Computed properties of BaZnSiGe2 (I4mm)

This crystal was derived from BaPdSiGe2 (I4mm) by replacing Pd by Zn.

Method
Structure relaxed by r2SCAN in our DFT code. Relaxed separately: PBEsol (our DFT code).

Computing times, on virtual CPUs of a shared AMD EPYC server
Method | k-points | One run
r2SCAN (our DFT code) | 9×9×9 | 66 s on 1 CPU
PBEsol (our DFT code) | 9×9×9 | 33 s on 1 CPU
TASK (VASP) | 9×9×9 | not given
LAK (VASP) | 9×9×9 | not given
HSE06 (our DFT code) | 7×7×7 | 61 s on 4 CPUs
One run is the wall time to compute the 5-atom cell from scratch, at fixed geometry with those k-points, plus any analysis of its bands, orbitals and charges, which differs between methods.

The plasma energy is the unscreened one, from the bands' slopes on the Fermi surface, which was sampled on a fine grid of its own, and not on the k-mesh. It is not the plasmon's energy, which is shifted by transitions between bands. Among metals that have been measured, Drude fits to optical data mostly come within 10% of such values for simple and noble metals. They are up to about 40% lower for transition metals and their compounds, and lower still for strongly correlated ones. The mean over directions is a root mean square, and can be far from the value in any one direction: here the values in the basal plane and along c differ by a factor of up to 3.4. The resistivity is only the part that phonons cause in a perfect, ordered crystal, by the Boltzmann equation with harmonic phonons and no thermal expansion. In tests, half of 74 compounds measured 1.1 to 2 times r2SCAN's value, or 1.2 to 2.1 times PBEsol's, in part from their defects. A quarter measured more, carbides often several times as much, and a few about a third less than was computed. The mean over directions is the inverse of the mean conductivity, and is near a polycrystal's value.

Properties
Property | Method and value
Formation energy (eV/atom) | r2SCAN gives −0.306, PBEsol gives −0.353
Volume per atom (Å³) | r2SCAN gives 21.78, PBEsol gives 21.08
Resistivity from phonons at 300 K (mean over directions), in μΩ cm | r2SCAN gives 17.9, PBEsol gives 14.7
Drude plasma energy (mean over directions), in eV | r2SCAN gives 6.04, PBEsol gives 6.02

It has no band gap in r2SCAN. It has none in HSE06 either.

Stability
At 0 K, r2SCAN finds no imaginary vibration in a supercell of 135 atoms.

Structure
The crystal is tetragonal (I4mm). Its primitive cell in JSON:
{"lattice_angstrom": [[-4.6837, 0.0, 0.0], [0.0, 4.6837, 0.0], [2.3419, -2.3419, -4.965]], "species": ["Si", "Ge", "Ge", "Zn", "Ba"], "fractional": [[0.3783, 0.3783, 0.7565], [0.7597, 0.2597, 0.5194], [0.2597, 0.7597, 0.5194], [0.6338, 0.6338, 0.2675], [0.0083, 0.0083, 0.0166]]}